Ca2O2Br2Cl (Cm)

Ca2O2Br2Cl was built from Ca2O2Cl3 (C2/m) by replacing 66.7% of the Cl by Br in an ordered pattern.

Our DFT code relaxed the cell in r2SCAN, with our DFT code's soft PAW datasets, plane waves to 500 eV, Gaussian smearing of 0.1 eV. A copy was also relaxed with PBEsol (our DFT code) and r2SCAN+rVV10 (our DFT code).

Computing times, on virtual CPUs of a shared AMD EPYC server
Method | k-points | One run
r2SCAN (our DFT code) | 11×11×7 | 3.6 min on 1 CPU
PBEsol (our DFT code) | 11×11×7 | 2.2 min on 1 CPU
r2SCAN+rVV10 (our DFT code) | 11×11×7 | 2.3 min on 1 CPU
One run is the wall time to compute the 7-atom cell from scratch, at fixed geometry with those k-points, plus any analysis of its bands, orbitals and charges, which differs between methods.

The formation energy's elemental references include the Br2 molecule. The density of states is a broadened average over interpolated bands, and can be 20% or more from the value at the Fermi level itself.

Property | r2SCAN | PBEsol | r2SCAN+rVV10
Formation energy (eV/atom) | −1.971 | −1.831 | −2.045
Volume per atom (Å³) | 22.89 | 22.07 | 22.19
Bulk modulus (GPa) | n/a | 29 | n/a
Density of states within 0.4 eV of E_F (states/eV per atom) | 0.37 | 0.36 | 0.36
Shear modulus (GPa) | n/a | 12 | n/a
Debye temperature from elasticity (K) | n/a | 229 | n/a

It has no band gap in r2SCAN, and the states at the Fermi level are mainly O p. The hybrid HSE06 in our DFT code has no result, as it relaxes the crystal to another structure. The hybrid HSE06 in the program VASP has no result, as it failed a test of convergence.

At 0 K, r2SCAN finds no imaginary vibration at the zone centre.

{"space_group": "Cm (No. 8)", "abc_angstrom": [12.956, 4.31, 5.758], "angles": [90, 94.61, 90], "sites": [["O", "4b", 0.0009, 0.3426, 0.9998], ["Br", "2a", 0.0012, 0, 0.5071], ["Br", "2a", 0.2735, 0, 0.2357], ["Cl", "2a", 0.7317, 0, 0.7356], ["Ca", "2a", 0.3657, 0, 0.7408], ["Ca", "2a", 0.626, 0, 0.2812]]}